Relaxed structures: TiPt4Se5Te5

One point defect at a time was put into TiPt4Se5Te5: Te vacancy (site 3 of 5); Ti interstitial. The perfect cell has 45 atoms. Its lattice was held, and the atoms relaxed.

TiPt4Se5Te5 (P3m1), spin-polarized, relaxed in r2SCAN+D3(BJ):
{"group": "P3m1", "cell": {"a": 3.858, "c": 27.381}, "sites": [["Pt", "1a", 0, 0, 0.0051], ["Pt", "1a", 0, 0, 0.194], ["Pt", "1a", 0, 0, 0.4074], ["Pt", "1a", 0, 0, 0.5864], ["Se", "1b", "1/3", "2/3", 0.1473], ["Se", "1b", "1/3", "2/3", 0.5398], ["Se", "1b", "1/3", "2/3", 0.958], ["Se", "1c", "2/3", "1/3", 0.4542], ["Se", "1c", "2/3", "1/3", 0.8568], ["Te", "1b", "1/3", "2/3", 0.3561], ["Te", "1b", "1/3", "2/3", 0.7465], ["Te", "1c", "2/3", "1/3", 0.0556], ["Te", "1c", "2/3", "1/3", 0.2458], ["Te", "1c", "2/3", "1/3", 0.6376], ["Ti", "1a", 0, 0, 0.8094]]}

A neutral Te vacancy (site 3 of 5) in TiPt4Se5Te5 (P3m1), 45-atom cell, spin-polarized, relaxed in r2SCAN+D3(BJ):
{"group": "P31m", "cell": {"a": 6.682, "c": 27.381}, "sites": [["Pt", "3c", 0, 0.6648, 0.4011], ["Pt", "3c", 0, 0.6664, 0.0104], ["Pt", "3c", 0, 0.6666, 0.5819], ["Pt", "3c", 0, 0.6754, 0.1965], ["Se", "1a", 0, 0, 0.4471], ["Se", "1a", 0, 0, 0.8594], ["Se", "2b", "1/3", "2/3", 0.448], ["Se", "2b", "1/3", "2/3", 0.8591], ["Se", "3c", 0, 0.3182, 0.1525], ["Se", "3c", 0, 0.3328, 0.9635], ["Se", "3c", 0, 0.3335, 0.5353], ["Te", "1a", 0, 0, 0.0632], ["Te", "1a", 0, 0, 0.6333], ["Te", "2b", "1/3", "2/3", 0.0605], ["Te", "2b", "1/3", "2/3", 0.247], ["Te", "2b", "1/3", "2/3", 0.6334], ["Te", "3c", 0, 0.3293, 0.3494], ["Te", "3c", 0, 0.3332, 0.7485], ["Ti", "3c", 0, 0.6661, 0.8117]]}

A neutral Te vacancy (site 3 of 5) in TiPt4Se5Te5 (P3m1), 45-atom cell, spin-polarized, relaxed in rVV10:
{"group": "P31m", "cell": {"a": 6.833, "c": 27.448}, "sites": [["Pt", "3c", 0, 0.6645, 0.4023], ["Pt", "3c", 0, 0.6662, 0.0068], ["Pt", "3c", 0, 0.6665, 0.5852], ["Pt", "3c", 0, 0.6758, 0.1969], ["Se", "1a", 0, 0, 0.4493], ["Se", "1a", 0, 0, 0.8583], ["Se", "2b", "1/3", "2/3", 0.4502], ["Se", "2b", "1/3", "2/3", 0.8581], ["Se", "3c", 0, 0.3174, 0.152], ["Se", "3c", 0, 0.3322, 0.9592], ["Se", "3c", 0, 0.3336, 0.5375], ["Te", "1a", 0, 0, 0.0605], ["Te", "1a", 0, 0, 0.6373], ["Te", "2b", "1/3", "2/3", 0.0581], ["Te", "2b", "1/3", "2/3", 0.2481], ["Te", "2b", "1/3", "2/3", 0.6374], ["Te", "3c", 0, 0.3294, 0.3497], ["Te", "3c", 0, 0.333, 0.747], ["Ti", "3c", 0, 0.6655, 0.8106]]}

A neutral Ti interstitial in TiPt4Se5Te5 (P3m1), 45-atom cell, spin-polarized, relaxed in r2SCAN+D3(BJ):
{"group": "P31m", "cell": {"a": 6.682, "c": 27.381}, "sites": [["Pt", "1a", 0, 0, 0.0082], ["Pt", "1a", 0, 0, 0.1938], ["Pt", "1a", 0, 0, 0.4028], ["Pt", "1a", 0, 0, 0.5809], ["Pt", "2b", "1/3", "2/3", 0.0046], ["Pt", "2b", "1/3", "2/3", 0.1935], ["Pt", "2b", "1/3", "2/3", 0.4029], ["Pt", "2b", "1/3", "2/3", 0.5812], ["Se", "3c", 0, 0.3322, 0.8533], ["Se", "3c", 0, 0.3332, 0.4495], ["Se", "3c", 0, 0.6664, 0.5346], ["Se", "3c", 0, 0.6678, 0.1465], ["Se", "3c", 0, 0.6711, 0.9566], ["Te", "3c", 0, 0.3328, 0.6323], ["Te", "3c", 0, 0.334, 0.2453], ["Te", "3c", 0, 0.3383, 0.0575], ["Te", "3c", 0, 0.6621, 0.7408], ["Te", "3c", 0, 0.6666, 0.3517], ["Ti", "1a", 0, 0, 0.7995], ["Ti", "1a", 0, 0, 0.9045], ["Ti", "2b", "1/3", "2/3", 0.8027]]}

A neutral Ti interstitial in TiPt4Se5Te5 (P3m1), 45-atom cell, spin-polarized, relaxed in rVV10:
{"group": "P31m", "cell": {"a": 6.833, "c": 27.448}, "sites": [["Pt", "1a", 0, 0, 0.006], ["Pt", "1a", 0, 0, 0.1946], ["Pt", "1a", 0, 0, 0.4022], ["Pt", "1a", 0, 0, 0.5821], ["Pt", "2b", "1/3", "2/3", 0.0033], ["Pt", "2b", "1/3", "2/3", 0.1946], ["Pt", "2b", "1/3", "2/3", 0.4023], ["Pt", "2b", "1/3", "2/3", 0.5824], ["Se", "3c", 0, 0.333, 0.8538], ["Se", "3c", 0, 0.3334, 0.4499], ["Se", "3c", 0, 0.6662, 0.5348], ["Se", "3c", 0, 0.6668, 0.9538], ["Se", "3c", 0, 0.6672, 0.1464], ["Te", "3c", 0, 0.3328, 0.6343], ["Te", "3c", 0, 0.3337, 0.2471], ["Te", "3c", 0, 0.3369, 0.0571], ["Te", "3c", 0, 0.6624, 0.7408], ["Te", "3c", 0, 0.6666, 0.3502], ["Ti", "1a", 0, 0, 0.8004], ["Ti", "1a", 0, 0, 0.9038], ["Ti", "2b", "1/3", "2/3", 0.8026]]}
